Relaxed structures from a DFT study of interstitial Ni in AlAs (F-43m)

They can include metastable forms and reference structures, such as a clean host or a free molecule. Learned potentials proposed many of the starting structures, and made any amorphous part.

A periodic cell (Al64As64Ni, charge +2, atomic moments summing to 1.6 μB), relaxed in r2SCAN:
129
Lattice="-11.3574 0 11.3574 0 11.3574 11.3574 -11.3574 11.3574 0" pbc="T T T"
Al -0.013 0.012 0.016
Al -2.825 2.826 0.016
Al -5.655 5.659 0.006
Al -8.536 8.541 0.004
Al -2.825 0.013 2.827
Al -5.668 2.841 2.843
Al -0.014 2.825 2.826
Al -8.513 5.684 2.848
Al -2.842 5.667 2.844
Al -11.354 8.527 2.844
Al -5.681 8.515 2.849
Al -8.527 11.356 2.845
As -4.265 4.264 4.268
As -7.097 7.1 4.263
As -9.932 9.934 4.266
As -12.776 12.778 4.262
Al -8.515 2.844 5.684
Al -2.841 2.84 5.67
Al -11.352 5.684 5.686
Al -5.683 5.682 5.685
Al -14.196 8.541 5.661
Al -8.513 8.515 5.685
Al -2.845 8.516 5.683
Al -11.354 11.357 5.671
Al -5.683 11.356 5.685
As -7.099 4.259 7.1
As -9.936 7.1 7.101
As -4.26 7.101 7.098
As -12.778 9.935 7.101
As -7.098 9.94 7.1
As -15.624 12.774 7.1
As -9.931 12.784 7.099
As -12.774 15.626 7.099
Al -11.356 2.841 8.53
Al -5.683 2.844 8.516
Al -14.195 5.659 8.543
Al -8.513 5.682 8.515
Al -2.844 5.685 8.514
Al -11.351 8.516 8.516
Al -5.683 8.515 8.514
Al -14.178 11.377 8.506
Al -8.513 11.356 8.514
Al -2.842 11.358 8.53
Al -11.373 14.183 8.505
Al -16.956 8.59 8.602
Al -8.589 16.964 8.598
As -9.931 4.264 9.932
As -12.778 7.101 9.934
As -7.099 7.101 9.937
As -9.932 9.938 9.933
As -4.264 9.934 9.933
As -18.456 12.773 9.931
As -12.777 12.783 9.943
As -7.097 12.784 9.932
As -15.622 15.624 9.933
As -12.772 18.459 9.93
As -15.572 9.982 9.984
As -9.978 15.578 9.979
Al -11.351 11.355 11.348
Al -8.528 2.841 11.357
Al -11.355 5.667 11.355
Al -5.684 5.685 11.352
Al -14.178 8.504 11.377
Al -8.515 8.516 11.351
Al -2.841 8.53 11.356
Al -17.049 11.377 11.378
Al -5.667 11.358 11.355
Al -14.204 14.207 11.351
Al -8.504 14.184 11.373
Al -11.373 17.051 11.375
As -12.777 4.263 12.779
As -15.62 7.101 12.779
As -9.934 7.101 12.778
As -18.454 9.935 12.778
As -7.1 9.936 12.779
As -12.78 9.952 12.775
As -21.292 12.777 12.779
As -15.611 12.783 12.778
As -9.947 12.785 12.774
As -4.26 12.778 12.779
As -18.457 15.626 12.781
As -12.778 15.616 12.777
As -7.099 15.623 12.777
As -15.625 18.459 12.782
As -9.931 18.457 12.776
As -12.776 21.293 12.779
Al -8.544 5.66 14.198
Al -11.383 8.504 14.171
Al -5.659 8.547 14.2
Al -14.207 11.354 14.204
Al -8.505 11.384 14.172
Al -17.051 14.183 14.181
Al -11.352 14.209 14.203
Al -14.18 17.051 14.18
As -12.776 7.101 15.621
As -15.621 9.938 15.623
As -9.994 9.993 15.56
As -18.456 12.784 15.624
As -12.781 12.785 15.608
As -7.099 12.775 15.624
As -21.309 15.605 15.603
As -15.575 15.578 15.575
As -9.934 15.623 15.623
As -12.781 18.457 15.625
As -15.601 21.308 15.606
As -18.457 18.458 15.661
Al -8.613 8.611 16.943
Al -11.356 5.66 17.011
Al -11.382 11.383 17.05
Al -19.897 14.201 17.015
Al -16.957 16.962 16.964
Al -17.014 22.71 17.013
Al -14.182 14.183 17.051
Ni -18.485 18.505 18.416
As -12.775 9.935 18.456
As -15.622 12.784 18.457
As -9.932 12.774 18.456
As -12.779 15.623 18.457
As -18.457 15.663 18.456
As -21.251 18.457 18.454
As -15.655 18.457 18.457
As -18.457 21.247 18.454
Al -11.354 8.547 19.897
Al -17.013 14.203 19.899
Al -19.9 22.709 19.899
As -12.776 12.777 21.295
As -15.602 15.607 21.312
As -18.455 18.456 21.261
As -21.306 21.308 21.313

A periodic cell (Al64As64Ni), relaxed in r2SCAN:
129
Lattice="-11.3574 0 11.3574 0 11.3574 11.3574 -11.3574 11.3574 0" pbc="T T T"
Al -8.522 8.521 0.023
Al 0.001 2.83 2.83
Al -2.838 5.674 2.836
Al -5.679 8.511 2.835
Al -8.515 11.358 2.842
As -4.256 4.253 4.254
As -7.096 7.094 4.256
As -9.935 9.936 4.257
As -12.774 12.771 4.255
Al -0.001 5.636 5.638
Al -5.676 5.672 5.674
Al -14.185 8.507 5.681
Al -8.516 8.513 5.677
Al -2.838 8.511 5.676
Al -11.354 11.352 5.679
Al -14.195 14.19 5.674
Al -8.51 14.184 5.681
As -7.096 4.255 7.094
As -9.936 7.093 7.094
As -4.258 7.094 7.094
As -12.775 9.936 7.098
As -7.096 9.935 7.094
As -15.616 12.768 7.092
As -9.938 12.774 7.098
As -12.772 15.611 7.091
Al -8.525 0.023 8.521
Al -5.677 2.833 8.512
Al -14.186 5.679 8.507
Al -8.516 5.674 8.514
Al -2.837 5.674 8.511
Al -11.355 8.512 8.515
Al -5.678 8.513 8.514
Al -0.026 8.522 8.519
Al -14.199 11.349 8.519
Al -8.517 11.353 8.515
Al -2.845 11.359 8.512
Al -11.352 14.197 8.519
Al -5.683 14.184 8.507
As -9.938 4.258 9.933
As -12.777 7.098 9.936
As -7.096 7.093 9.934
As -15.626 9.933 9.931
As -9.936 9.934 9.934
As -4.26 9.937 9.932
As -18.454 12.784 9.941
As -12.775 12.774 9.933
As -7.1 12.775 9.935
As -15.611 15.61 9.93
As -9.934 15.628 9.93
As -12.785 18.452 9.94
Al -8.522 14.198 11.349
Al -8.517 2.84 11.357
Al -11.356 5.677 11.352
Al -14.201 8.519 11.35
Al -8.517 8.513 11.353
Al -2.844 8.513 11.354
Al -17.037 11.355 11.355
Al -11.356 11.353 11.354
Al -5.681 11.352 11.352
Al -0.001 11.355 11.355
Al -14.194 14.191 11.356
Al -2.833 14.187 11.354
Al -17.032 17.028 11.35
Al -11.357 17.036 11.354
Al -5.639 16.992 11.357
As -12.775 4.257 12.772
As -15.615 7.093 12.77
As -9.94 7.098 12.773
As -18.454 9.944 12.784
As -12.777 9.936 12.773
As -7.101 9.937 12.772
As -21.293 12.773 12.772
As -15.617 12.776 12.774
As -9.936 12.775 12.772
As -4.258 12.771 12.771
As -18.453 15.614 12.771
As -12.776 15.616 12.773
As -7.094 15.611 12.77
As -15.616 18.451 12.77
As -9.943 18.453 12.783
As -12.774 21.287 12.771
Al -8.511 5.68 14.183
Al -11.354 8.519 14.197
Al -5.683 8.507 14.182
Al -14.196 11.355 14.192
Al -8.522 11.35 14.197
Al -17.034 14.196 14.195
Al -11.358 14.192 14.191
Al -5.676 14.19 14.194
Al -14.197 17.033 14.194
Al -8.513 17.032 14.192
Al -11.357 19.87 14.199
Al -14.189 22.709 14.187
As -12.772 7.093 15.613
As -15.613 9.931 15.61
As -9.936 9.934 15.621
As -18.452 12.774 15.614
As -12.778 12.777 15.613
As -7.094 12.768 15.614
As -21.276 15.6 15.599
As -15.618 15.619 15.614
As -9.932 15.61 15.609
As -18.452 18.45 15.601
As -12.774 18.451 15.614
As -15.602 21.272 15.599
Al -17.033 11.351 17.03
Al -11.359 11.355 17.033
Al -14.199 14.197 17.03
Al -8.514 14.191 17.032
Al -17.042 17.039 17.039
Al -11.352 17.029 17.029
Al -19.866 19.86 17.024
Al -16.999 22.708 16.997
As -15.617 12.775 18.448
As -18.451 15.603 18.448
As -12.774 15.614 18.448
As -21.368 18.45 18.437
As -15.604 18.449 18.448
As -18.451 21.361 18.444
As -12.788 9.945 18.45
As -9.946 12.785 18.45
Ni -19.42 19.407 19.424
Al -11.361 14.198 19.871
Al -19.861 17.029 19.859
Al -17.029 19.858 19.862
As -12.775 12.773 21.289
As -15.602 15.6 21.273
As -21.291 21.289 21.288
As -18.44 18.446 21.368

A periodic cell (Al64As64Ni, charge +1, atomic moments summing to 0.8 μB), relaxed in r2SCAN:
129
Lattice="-11.3574 0 11.3574 0 11.3574 11.3574 -11.3574 11.3574 0" pbc="T T T"
Al -0.009 0.013 0.007
Al -2.833 2.832 0.003
Al -8.544 8.545 0.05
Al -2.83 0.004 2.83
Al -5.67 2.84 2.833
Al -0.004 2.832 2.832
Al -8.513 5.681 2.842
Al -2.838 5.668 2.836
Al -11.36 8.522 2.845
Al -5.679 8.516 2.844
Al -8.522 11.359 2.844
As -4.26 4.26 4.26
As -7.096 7.099 4.258
As -9.936 9.936 4.261
As -12.772 12.773 4.261
Al -5.618 0.016 5.609
Al -8.513 2.844 5.678
Al -2.834 2.839 5.669
Al -11.348 5.676 5.674
Al -5.678 5.68 5.678
Al -14.175 8.51 5.675
Al -8.516 8.516 5.679
Al -2.844 8.517 5.678
Al -11.353 11.352 5.679
Al -5.677 11.351 5.676
Al -8.515 14.173 5.672
As -7.096 4.26 7.095
As -9.934 7.097 7.095
As -4.258 7.099 7.095
As -12.774 9.934 7.098
As -7.096 9.936 7.095
As -15.616 12.771 7.098
As -9.935 12.773 7.097
As -12.764 15.626 7.095
Al -8.537 0.052 8.537
Al -11.361 2.847 8.52
Al -5.679 2.844 8.512
Al -14.175 5.676 8.515
Al -8.516 5.68 8.515
Al -2.842 5.682 8.512
Al -16.975 8.534 8.48
Al -11.351 8.514 8.514
Al -5.68 8.516 8.515
Al -0.049 8.543 8.543
Al -14.192 11.348 8.514
Al -8.515 11.35 8.514
Al -2.845 11.359 8.521
Al -11.356 14.187 8.51
Al -5.673 14.174 8.515
Al -8.514 16.947 8.498
As -9.935 4.262 9.934
As -12.771 7.1 9.936
As -7.096 7.097 9.934
As -9.934 9.935 9.933
As -4.261 9.936 9.935
As -18.451 12.793 9.947
As -12.778 12.774 9.934
As -7.098 12.772 9.935
As -15.611 15.614 9.929
As -12.79 18.453 9.947
As -15.619 9.937 9.95
As -9.949 15.606 9.952
Al -5.675 5.676 11.347
Al -8.515 8.515 11.35
Al -8.521 2.847 11.361
Al -16.974 5.637 11.37
Al -11.353 5.677 11.353
Al -14.183 8.514 11.357
Al -2.846 8.522 11.361
Al -17.039 11.366 11.364
Al -11.352 11.354 11.35
Al -5.679 11.352 11.353
Al -14.195 14.196 11.353
Al -8.511 14.185 11.358
Al -11.365 17.041 11.364
As -12.773 4.26 12.772
As -15.611 7.104 12.776
As -9.936 7.1 12.771
As -18.45 9.949 12.787
As -12.774 9.942 12.773
As -7.1 9.935 12.773
As -21.293 12.779 12.777
As -15.613 12.782 12.776
As -9.936 12.773 12.777
As -4.261 12.773 12.772
As -18.449 15.617 12.77
As -12.778 15.615 12.777
As -7.097 15.624 12.765
As -15.614 18.451 12.77
As -9.947 18.453 12.789
As -12.775 21.295 12.774
Al -8.515 5.677 14.175
Al -11.356 8.515 14.184
Al -5.678 8.51 14.175
Al -8.516 11.349 14.191
Al -14.195 11.358 14.194
Al -17.037 14.197 14.195
Al -11.354 14.196 14.194
Al -14.197 17.036 14.195
As -12.779 7.105 15.607
As -15.612 9.937 15.611
As -9.948 9.938 15.621
As -18.451 12.771 15.611
As -12.778 12.782 15.612
As -7.1 12.774 15.61
As -21.274 15.602 15.598
As -15.614 15.616 15.613
As -9.93 15.614 15.61
As -18.449 18.446 15.602
As -12.77 18.45 15.612
As -15.597 21.269 15.595
Al -11.369 5.641 16.967
Al -8.489 8.528 16.983
Al -11.365 11.366 17.039
Al -14.196 14.197 17.036
Al -17.034 17.032 17.032
As -12.788 9.948 18.449
As -9.947 12.792 18.449
As -18.439 15.587 18.438
As -12.771 15.617 18.448
As -15.599 18.443 18.445
As -15.612 12.771 18.45
As -21.363 18.445 18.478
As -18.45 21.37 18.455
Ni -19.434 19.418 19.446
As -12.778 12.779 21.291
As -15.6 15.603 21.273
As -21.296 21.302 21.295
As -18.478 18.449 21.361

A periodic cell (Al27As27Ni, charge +2, atomic moments summing to 1.5 μB), relaxed in r2SCAN:
55
Lattice="-8.5181 0 8.5181 0 8.5181 8.5181 -8.5181 8.5181 0" pbc="T T T"
Al -5.696 8.495 2.808
As -4.265 4.251 4.235
As -7.118 7.086 4.225
As -9.937 9.914 4.225
Al -5.78 5.658 5.673
Ni -2.877 5.739 5.662
Al -8.545 8.484 5.658
Al -11.367 11.29 5.651
Al -5.663 11.322 5.663
As -7.126 4.208 7.088
As -9.952 7.068 7.068
As -4.3 7.056 7.116
As -12.79 9.913 7.08
As -7.124 9.92 7.058
As -9.946 12.779 7.074
Al -5.688 2.811 8.5
Al -8.542 5.653 8.478
Al -11.364 8.481 8.477
Al -8.493 11.316 8.54
Al -2.846 11.323 8.479
Al -8.511 17.008 8.508
Al -5.755 8.564 8.552
Al -11.386 14.179 8.59
As -9.93 4.205 9.893
As -7.11 7.041 9.923
As -12.796 7.086 9.905
As -15.619 9.914 9.912
As -9.97 9.916 9.907
As -4.252 9.917 9.93
As -12.793 12.723 9.941
As -7.114 12.788 9.912
As -9.931 15.599 9.93
Al -11.348 5.653 11.239
Al -8.485 8.558 11.283
Al -17.033 11.326 11.327
Al -5.746 11.315 11.287
Al -11.364 11.325 11.362
Al -14.185 14.169 11.356
Al -8.543 14.167 11.358
Al -11.367 16.999 11.351
As -9.917 7.041 12.74
As -15.596 12.719 12.746
As -12.787 9.886 12.755
As -7.099 9.912 12.78
As -9.949 12.742 12.763
As -12.772 15.582 12.764
Al -11.364 8.522 14.184
Al -8.547 11.327 14.179
Al -16.945 14.172 14.159
Al -11.363 14.157 14.179
Al -14.184 16.995 14.172
As -9.937 9.889 15.605
As -12.778 12.74 15.595
As -15.606 15.598 15.61
Al -14.183 14.164 17.001

A periodic cell (Al64As64Ni), relaxed in r2SCAN:
129
Lattice="-11.3574 0 11.3574 0 11.3574 11.3574 -11.3574 11.3574 0" pbc="T T T"
Al -2.842 2.839 0.001
Al -5.681 5.679 0.002
Al -8.519 8.521 0.002
Al -5.681 2.841 2.843
Al -11.361 8.52 2.843
As -7.077 7.084 4.243
As -4.255 4.255 4.255
As -9.932 9.936 4.259
As -12.771 12.775 4.254
Al -8.514 8.48 5.64
Al -5.681 0.002 5.682
Al -8.521 2.84 5.685
Al -11.36 5.682 5.682
Al -5.668 5.668 5.68
Al -14.199 8.522 5.681
Al -2.84 8.519 5.683
Al -11.355 11.354 5.679
Al -14.191 14.192 5.674
Al -8.518 14.197 5.682
As -7.096 4.261 7.1
As -9.933 7.099 7.095
As -4.254 7.087 7.093
As -12.778 9.943 7.1
As -7.168 9.933 7.086
As -15.614 12.78 7.097
As -9.945 12.784 7.097
As -12.771 15.611 7.095
Ni -5.185 10.858 8.022
Al -8.514 5.682 8.52
Al -2.839 5.668 8.507
Al -17.038 8.519 8.521
Al -11.355 8.52 8.514
Al -5.669 8.504 8.507
Al -19.875 11.355 8.519
Al -14.198 11.36 8.521
Al -8.54 11.366 8.526
Al -17.035 14.196 8.519
Al -11.358 14.198 8.522
Al -8.519 17.035 8.522
As -9.937 4.257 9.932
As -12.771 7.095 9.932
As -7.099 7.109 9.938
As -15.615 9.938 9.938
As -9.946 9.938 9.944
As -18.453 12.775 9.936
As -12.78 12.783 9.942
As -7.094 12.775 9.935
As -15.615 15.619 9.936
As -9.938 15.618 9.943
As -12.76 18.44 9.919
As -4.25 9.932 10.008
Al -8.516 2.838 11.354
Al -11.353 5.674 11.355
Al -5.68 5.682 11.353
Al -14.191 8.514 11.352
Al -8.519 8.522 11.36
Al -17.035 11.355 11.358
Al -11.359 11.361 11.359
Al -5.687 11.365 11.383
Al -14.201 14.198 11.361
Al -8.518 14.198 11.358
Al -11.354 17.033 11.365
Al -14.158 19.838 11.354
As -12.773 4.257 12.775
As -15.61 7.092 12.77
As -9.936 7.097 12.775
As -18.454 9.938 12.779
As -12.771 9.934 12.771
As -7.105 9.938 12.788
As -21.291 12.774 12.773
As -15.616 12.775 12.779
As -9.936 12.782 12.777
As -4.258 12.784 12.787
As -18.451 15.615 12.774
As -12.78 15.619 12.781
As -7.102 15.617 12.778
As -15.614 18.457 12.772
As -9.939 18.461 12.781
As -12.776 21.294 12.772
Al -14.191 5.675 14.195
Al -17.023 8.516 14.184
Al -11.356 8.512 14.196
Al -14.197 11.344 14.186
Al -19.87 11.36 14.2
Al -8.52 11.361 14.201
Al -22.708 14.193 14.192
Al -17.037 14.192 14.2
Al -11.352 14.2 14.194
Al -19.873 17.032 14.192
Al -14.2 17.04 14.199
Al -8.522 17.033 14.195
Al -17.032 19.876 14.197
Al -14.196 22.712 14.196
As -12.775 7.095 15.616
As -15.609 9.93 15.605
As -9.933 9.934 15.612
As -18.453 12.778 15.626
As -12.76 12.757 15.599
As -7.102 12.782 15.621
As -21.292 15.614 15.613
As -15.612 15.613 15.617
As -9.939 15.62 15.621
As -18.451 18.452 15.611
As -12.781 18.46 15.62
As -15.618 21.3 15.618
Al -17.02 11.345 17.023
Al -11.347 11.346 17.037
Al -14.157 14.193 16.996
Al -22.711 17.032 17.032
Al -17.032 17.035 17.037
Al -19.87 19.87 17.032
As -15.608 12.848 18.447
As -12.763 9.931 18.451
As -9.94 12.775 18.458
As -18.46 15.625 18.454
As -12.778 15.613 18.451
As -21.287 18.449 18.451
As -15.618 18.459 18.458
As -18.456 21.295 18.455
Al -14.184 11.345 19.861
Al -17.042 14.218 19.883
Al -11.362 14.191 19.876
Al -14.197 17.035 19.872
Al -22.702 19.872 19.864
As -12.788 12.776 21.293
As -15.614 15.626 21.301
As -18.459 18.458 21.298
As -21.297 21.294 21.294
Al -11.36 11.36 22.709

A periodic cell (Al64As64Ni), relaxed in r2SCAN:
129
Lattice="-11.3574 0 11.3574 0 11.3574 11.3574 -11.3574 11.3574 0" pbc="T T T"
Al -8.525 11.351 2.846
Al -11.365 14.19 2.845
Al -2.848 5.678 2.855
Al -5.68 8.507 2.855
As -4.267 4.257 4.264
As -7.102 7.092 4.266
As -9.943 9.932 4.263
As -12.782 12.773 4.263
Al -5.679 0.001 5.677
Al -2.84 2.845 5.677
Al -11.358 5.681 5.678
Al -5.684 5.672 5.686
Al 0 5.68 5.679
Al -8.515 8.516 5.679
Al -2.842 8.515 5.681
Al -11.359 11.356 5.679
Al -5.678 11.356 5.68
Al -8.526 14.189 5.685
As -7.105 4.253 7.107
As -9.933 7.098 7.093
As -4.262 7.096 7.101
As -12.778 9.936 7.097
As -7.098 9.938 7.099
As -15.617 12.785 7.089
As -9.943 12.772 7.104
As -12.777 15.619 7.098
Al -8.523 5.677 8.522
Al -11.335 8.527 8.512
Al -5.682 8.514 8.52
Al -0.003 8.515 8.52
Al -14.187 11.38 8.506
Al -8.514 11.358 8.52
Al -2.843 11.353 8.521
Al -17.036 14.191 8.521
Al -11.357 14.201 8.519
Al -5.682 14.179 8.529
Al -14.2 17.033 8.52
Al -8.535 17.034 8.526
Ni -14.743 7.947 9.054
As -9.942 4.256 9.944
As -7.101 7.094 9.941
As -9.932 9.947 9.938
As -4.263 9.935 9.941
As -15.616 9.995 9.939
As -18.455 12.768 9.942
As -12.77 12.783 9.938
As -7.103 12.77 9.947
As -15.62 15.614 9.941
As -9.945 15.614 9.945
As -12.781 18.453 9.94
As -12.711 7.099 9.954
Al -17.022 5.695 11.34
Al -11.364 5.64 11.393
Al -14.204 8.507 11.386
Al -8.523 8.514 11.356
Al -17.069 11.341 11.389
Al -5.686 11.347 11.364
Al -11.355 11.359 11.358
Al -0.002 11.357 11.355
Al -19.877 14.189 11.36
Al -14.2 14.19 11.356
Al -8.514 14.202 11.361
Al -2.852 14.179 11.358
Al -17.041 17.03 11.362
Al -11.366 17.029 11.362
Al -14.2 19.872 11.36
Al -8.536 19.864 11.357
As -12.802 4.243 12.79
As -15.622 7.094 12.799
As -9.943 7.093 12.776
As -18.473 9.913 12.792
As -12.776 9.941 12.775
As -7.105 9.927 12.784
As -21.3 12.774 12.783
As -15.621 12.768 12.774
As -9.936 12.781 12.777
As -4.269 12.771 12.78
As -18.462 15.611 12.782
As -12.787 15.611 12.783
As -7.09 15.63 12.768
As -9.947 18.449 12.78
As -15.621 18.452 12.779
As -12.778 21.296 12.775
Al -11.36 8.517 14.195
Al -14.196 11.354 14.198
Al -8.519 11.358 14.198
Al -2.842 11.359 14.191
Al -17.04 14.187 14.197
Al -11.357 14.195 14.199
Al -5.684 14.202 14.192
Al -19.881 17.031 14.2
Al -14.202 17.035 14.202
Al -8.516 17.034 14.193
Al -17.035 19.871 14.202
Al -11.359 19.873 14.193
As -12.778 7.1 15.618
As -15.617 9.938 15.619
As -9.937 9.935 15.614
As -18.463 12.774 15.62
As -12.778 12.777 15.618
As -7.098 12.78 15.615
As -21.299 15.61 15.619
As -15.624 15.612 15.618
As -9.938 15.619 15.616
As -18.457 18.449 15.619
As -12.773 18.457 15.611
As -15.618 21.306 15.608
Al -11.358 11.353 17.035
Al -14.198 14.196 17.038
Al -8.52 14.195 17.035
Al -17.074 16.996 17.04
Al -19.875 19.875 17.037
Al -14.194 19.884 17.013
As -15.636 18.455 18.386
As -12.78 9.936 18.458
As -15.618 12.776 18.457
As -9.942 12.778 18.455
As -18.471 15.6 18.479
As -12.779 15.622 18.455
As -21.297 18.458 18.456
As -18.456 21.298 18.454
Al -8.52 11.356 19.873
Al -11.361 14.197 19.875
Al -14.21 17.009 19.886
Al -17.065 19.865 19.881
As -12.78 12.776 21.294
As -15.623 15.594 21.299
As -18.48 18.452 21.297
As -21.298 21.296 21.294

A periodic cell (Al27As27Ni), relaxed in r2SCAN:
55
Lattice="-8.5181 0 8.5181 0 8.5181 8.5181 -8.5181 8.5181 0" pbc="T T T"
Al -8.505 5.672 2.848
Al -2.825 5.657 2.838
Al -8.515 11.342 2.832
As -4.282 4.228 4.218
As -9.937 9.869 4.203
As -7.079 7.09 4.261
Al -2.921 2.709 5.575
Al -5.668 5.651 5.672
Al -8.518 8.495 5.672
Al -2.831 8.49 5.67
Al -5.682 11.336 5.67
Al -8.534 14.138 5.7
As -10.052 12.671 6.968
As -7.092 4.229 7.081
As -9.944 7.073 7.082
As -4.242 7.066 7.09
As -12.81 9.868 7.079
As -7.114 9.934 7.085
Ni -8.537 13.927 8.283
Al -8.504 0.026 8.521
Al -8.524 5.646 8.494
Al -11.352 8.496 8.512
Al -5.697 8.484 8.476
Al -14.183 11.338 8.5
Al -8.541 11.391 8.469
Al -11.311 14.145 8.474
Al -5.687 14.193 8.516
As -9.94 4.232 9.925
As -12.766 7.082 9.942
As -7.109 7.071 9.911
As -15.59 9.937 9.947
As -9.931 9.942 9.905
As -4.268 9.9 9.891
As -12.752 12.759 9.908
As -9.901 15.593 9.904
As -7.09 12.781 9.95
Al -5.69 5.638 11.319
Al -8.542 8.488 11.322
Al -2.862 8.468 11.308
Al -11.354 11.337 11.339
Al -5.681 11.295 11.332
Al -14.176 8.508 11.362
As -7.121 9.901 12.747
As -12.783 15.566 12.742
As -9.922 7.068 12.779
As -12.759 9.926 12.779
As -15.618 12.761 12.773
As -9.936 12.758 12.759
Al -5.692 8.47 14.141
Al -8.518 11.337 14.178
Al -11.361 14.167 14.184
As -9.939 9.925 15.602
As -12.798 12.768 15.607
As -15.624 15.626 15.625
Al -11.365 11.347 17.012

A periodic cell (Al64As64Ni, charge +1, atomic moments summing to 0.8 μB), relaxed in r2SCAN:
129
Lattice="-11.3574 0 11.3574 0 11.3574 11.3574 -11.3574 11.3574 0" pbc="T T T"
Al -2.836 2.836 0.006
Al -5.674 5.675 0.004
Al -11.358 11.355 0.003
Al -5.672 2.836 2.842
Al -0.003 2.837 2.839
Al -8.51 5.673 2.839
Al -2.837 5.675 2.841
Al -11.358 8.524 2.842
Al -5.673 8.511 2.84
Al -14.194 11.359 2.842
Al -8.526 11.354 2.834
As -4.256 4.259 4.259
As -7.1 7.101 4.256
As -9.937 9.939 4.262
As -12.775 12.777 4.26
Al -8.507 2.832 5.685
Al -2.839 2.837 5.675
Al -11.347 5.674 5.689
Al -5.678 5.678 5.672
Al -14.193 8.524 5.678
Al -8.515 8.519 5.68
Al -2.83 8.507 5.686
Al -5.672 11.348 5.687
Al -17.033 11.355 5.678
Al -11.355 11.36 5.68
Al -11.357 17.031 5.678
As -7.098 4.264 7.095
As -9.933 7.102 7.102
As -4.262 7.098 7.093
As -12.773 9.939 7.098
As -7.096 9.937 7.103
As -15.615 12.777 7.096
As -9.934 12.78 7.102
As -12.779 15.615 7.097
Al -11.351 2.832 8.529
Al -5.679 2.84 8.5
Al -14.197 5.673 8.526
Al -8.516 5.678 8.52
Al -2.842 5.68 8.501
Al -11.356 8.519 8.52
Al -5.673 8.517 8.52
Al -2.83 11.347 8.53
Al -14.201 11.354 8.509
Al -8.514 11.358 8.521
Al -11.362 14.197 8.515
As -9.941 4.264 9.938
As -12.779 7.101 9.935
As -7.099 7.103 9.936
As -15.612 9.939 9.94
As -9.932 9.937 9.939
As -4.262 9.942 9.943
As -18.469 12.796 9.924
As -12.776 12.76 9.939
As -7.099 12.785 9.937
As -15.629 15.628 9.92
As -9.944 15.61 9.945
As -12.796 18.47 9.925
Al -17.088 11.336 11.303
Al -14.184 14.231 11.295
Al -11.334 17.105 11.314
Al -8.535 2.84 11.356
Al -11.363 5.678 11.358
Al -5.682 5.684 11.353
Al -19.871 8.519 11.351
Al -14.196 8.511 11.362
Al -8.515 8.517 11.362
Al -2.842 8.53 11.36
Al -11.349 11.348 11.364
Al -5.677 11.365 11.358
Al -8.511 14.196 11.367
As -12.776 4.259 12.779
As -15.614 7.098 12.779
As -9.942 7.099 12.774
As -18.452 9.94 12.781
As -12.762 9.922 12.777
As -7.093 9.941 12.774
As -15.608 12.696 12.786
As -21.297 12.777 12.777
As -9.921 12.761 12.779
As -4.255 12.776 12.78
As -18.473 15.63 12.763
As -12.707 15.606 12.774
As -7.091 15.615 12.78
As -15.62 18.458 12.774
As -9.932 18.464 12.786
As -12.777 21.294 12.78
Ni -14.603 14.534 13.795
Al -8.534 5.68 14.194
Al -11.35 8.506 14.206
Al -5.676 8.531 14.194
Al -14.167 11.3 14.226
Al -8.506 11.347 14.206
Al -17.099 14.231 14.207
Al -11.301 14.174 14.218
Al -14.2 17.071 14.191
As -12.775 7.093 15.619
As -15.616 9.922 15.631
As -9.937 9.936 15.62
As -18.454 12.761 15.617
As -12.777 12.782 15.616
As -7.093 12.775 15.619
As -21.296 15.615 15.614
As -9.922 15.619 15.631
As -12.771 18.446 15.622
As -18.468 18.469 15.597
As -15.613 21.295 15.616
As -15.62 15.605 15.688
Al -8.522 8.52 17.043
Al -11.345 11.348 17.049
Al -19.878 14.197 17.031
Al -14.175 14.175 17.092
Al -17.078 17.105 17.059
As -18.448 15.61 18.449
As -12.773 9.936 18.457
As -15.615 12.761 18.472
As -9.934 12.777 18.459
As -12.762 15.619 18.471
As -21.295 18.451 18.455
As -15.607 18.465 18.461
As -18.453 21.295 18.455
Al -11.35 8.52 19.871
Al -8.521 11.349 19.872
Al -17.026 14.196 19.883
Al -19.874 17.04 19.876
Al -17.043 19.876 19.879
As -12.774 12.774 21.301
As -15.612 15.615 21.302
As -18.453 18.451 21.298
As -21.296 21.295 21.298

A periodic cell (Al27As27Ni, charge +1, atomic moments summing to 0.9 μB), relaxed in r2SCAN:
55
Lattice="-8.5181 0 8.5181 0 8.5181 8.5181 -8.5181 8.5181 0" pbc="T T T"
Al -2.8 5.565 2.793
Al -8.506 5.688 2.818
Al -8.493 11.246 2.837
As -4.252 4.255 4.236
As -7.083 7.095 4.241
As -9.946 9.876 4.259
Al -2.81 2.845 5.634
Al -5.676 5.673 5.656
Al -8.502 8.497 5.689
As -12.818 10.001 7.027
As -7.101 4.256 7.077
As -9.953 7.092 7.146
As -4.271 7.099 7.067
As -7.108 9.946 7.079
As -9.942 12.805 7.056
Al -11.403 8.652 8.432
Al -5.697 2.847 8.515
Al -8.55 5.57 8.521
Al -2.847 5.689 8.488
Al -5.721 8.503 8.482
Al -2.857 11.249 8.476
Al -8.494 11.409 8.474
As -9.932 4.101 9.916
As -12.683 7.096 9.906
As -7.188 7.099 9.926
Ni -9.964 7.319 9.919
As -15.584 9.879 9.905
As -4.285 9.879 9.922
As -9.937 10.014 9.912
As -12.801 12.807 9.908
As -7.07 12.804 9.919
As -9.935 15.604 9.912
Al -14.15 8.501 11.347
Al -5.654 11.365 11.313
Al -11.367 16.992 11.339
Al -5.723 5.66 11.353
Al -8.471 8.65 11.392
Al -11.379 11.409 11.351
As -9.924 7.097 12.684
As -12.765 9.947 12.746
As -15.627 12.724 12.745
As -7.054 9.999 12.796
As -9.928 12.802 12.768
As -12.795 15.591 12.766
Al -8.493 5.659 14.141
Al -11.369 8.503 14.14
Al -5.677 8.501 14.172
Al -14.194 11.336 14.173
Al -8.539 11.365 14.192
Al -11.377 14.173 14.202
As -9.924 9.881 15.569
As -12.761 12.724 15.601
As -15.593 15.591 15.581
Al -14.147 14.177 16.993
Al -17.022 16.994 17.004
